Relaxed structures: Mo2STe3

In Mo2STe3, one Te atom in 12 (site 3 of 3) was replaced by As, I or Bi. All runs used one cell of 24 atoms, in which the atoms and the lattice relaxed.

Mo2STe3 (P3m1), relaxed in r2SCAN+rVV10 (our DFT code):
{"group": "P3m1", "cell": {"a": 3.444, "c": 13.729}, "sites": [["Mo", "1a", 0, 0, 0.7324], ["Mo", "1c", "2/3", "1/3", 0.2573], ["S", "1c", "2/3", "1/3", 0.6275], ["Te", "1a", 0, 0, 0.1242], ["Te", "1a", 0, 0, 0.391], ["Te", "1c", "2/3", "1/3", 0.8676]]}

Mo2STe3 (P3m1), relaxed in LDA (VASP):
{"group": "P3m1", "cell": {"a": 3.385, "c": 13.342}, "sites": [["Mo", "1a", 0, 0, 0.7321], ["Mo", "1c", "2/3", "1/3", 0.2569], ["S", "1c", "2/3", "1/3", 0.6246], ["Te", "1a", 0, 0, 0.1196], ["Te", "1a", 0, 0, 0.395], ["Te", "1c", "2/3", "1/3", 0.8718]]}

As substituting for Te (site 3 of 3) in Mo2STe3 (P3m1), 1 in 12, relaxed in r2SCAN+rVV10 (our DFT code):
{"group": "P3m1", "cell": {"a": 6.874, "c": 13.57}, "sites": [["As", "1a", 0, 0, 0.1447], ["Mo", "1a", 0, 0, 0.7405], ["Mo", "1c", "2/3", "1/3", 0.2688], ["Mo", "3d", 0.0006, 0.5003, 0.7408], ["Mo", "3d", 0.1635, 0.3271, 0.27], ["S", "1a", 0, 0, 0.3759], ["S", "3d", 0.5008, 0.0017, 0.3717], ["Te", "1c", "2/3", "1/3", 0.6058], ["Te", "1c", "2/3", "1/3", 0.8756], ["Te", "3d", 0.001, 0.5005, 0.132], ["Te", "3d", 0.1663, 0.3326, 0.8762], ["Te", "3d", 0.1668, 0.3336, 0.6055]]}

As substituting for Te (site 3 of 3) in Mo2STe3 (P3m1), 1 in 12, relaxed in rVV10 (our DFT code):
{"group": "P3m1", "cell": {"a": 6.981, "c": 13.631}, "sites": [["As", "1a", 0, 0, 0.1426], ["Mo", "1a", 0, 0, 0.7408], ["Mo", "1c", "2/3", "1/3", 0.2691], ["Mo", "3d", 0.0008, 0.5004, 0.7411], ["Mo", "3d", 0.1635, 0.327, 0.2701], ["S", "1a", 0, 0, 0.3765], ["S", "3d", 0.5008, 0.0017, 0.3724], ["Te", "1c", "2/3", "1/3", 0.6045], ["Te", "1c", "2/3", "1/3", 0.8775], ["Te", "3d", 0.0009, 0.5004, 0.1303], ["Te", "3d", 0.1662, 0.3324, 0.8783], ["Te", "3d", 0.1668, 0.3336, 0.6041]]}

Bi substituting for Te (site 3 of 3) in Mo2STe3 (P3m1), 1 in 12, relaxed in r2SCAN+rVV10 (our DFT code):
{"group": "P3m1", "cell": {"a": 6.917, "c": 13.644}, "sites": [["Bi", "1a", 0, 0, 0.1235], ["Mo", "1a", 0, 0, 0.7401], ["Mo", "1c", "2/3", "1/3", 0.2718], ["Mo", "3d", 0.1677, 0.3354, 0.274], ["Mo", "3d", 0.5002, 0.0004, 0.7397], ["S", "1a", 0, 0, 0.3721], ["S", "3d", 0.5011, 0.0022, 0.3748], ["Te", "1c", "2/3", "1/3", 0.6057], ["Te", "1c", "2/3", "1/3", 0.8739], ["Te", "3d", 0.0012, 0.5006, 0.1362], ["Te", "3d", 0.1665, 0.333, 0.606], ["Te", "3d", 0.1669, 0.3339, 0.8736]]}

Bi substituting for Te (site 3 of 3) in Mo2STe3 (P3m1), 1 in 12, relaxed in rVV10 (our DFT code):
{"group": "P3m1", "cell": {"a": 7.025, "c": 13.711}, "sites": [["Bi", "1a", 0, 0, 0.1213], ["Mo", "1a", 0, 0, 0.7403], ["Mo", "1c", "2/3", "1/3", 0.2721], ["Mo", "3d", 0.1677, 0.3355, 0.2744], ["Mo", "3d", 0.5002, 0.0004, 0.7398], ["S", "1a", 0, 0, 0.3729], ["S", "3d", 0.5011, 0.0022, 0.3756], ["Te", "1c", "2/3", "1/3", 0.6042], ["Te", "1c", "2/3", "1/3", 0.8757], ["Te", "3d", 0.0011, 0.5006, 0.1347], ["Te", "3d", 0.1665, 0.333, 0.6046], ["Te", "3d", 0.167, 0.3339, 0.8754]]}

Bi substituting for Te (site 3 of 3) in Mo2STe3 (P3m1), 1 in 12, relaxed in LDA (VASP):
{"group": "P3m1", "cell": {"a": 6.793, "c": 13.265}, "sites": [["Bi", "1a", 0, 0, 0.1178], ["Mo", "1a", 0, 0, 0.7408], ["Mo", "1c", "2/3", "1/3", 0.2723], ["Mo", "3d", 0.1674, 0.3348, 0.274], ["Mo", "3d", 0.5005, 0.0011, 0.7402], ["S", "1a", 0, 0, 0.3754], ["S", "3d", 0.5008, 0.0016, 0.3776], ["Te", "1c", "2/3", "1/3", 0.6016], ["Te", "1c", "2/3", "1/3", 0.8791], ["Te", "3d", 0.0011, 0.5005, 0.1319], ["Te", "3d", 0.1665, 0.333, 0.6024], ["Te", "3d", 0.1671, 0.3341, 0.8784]]}
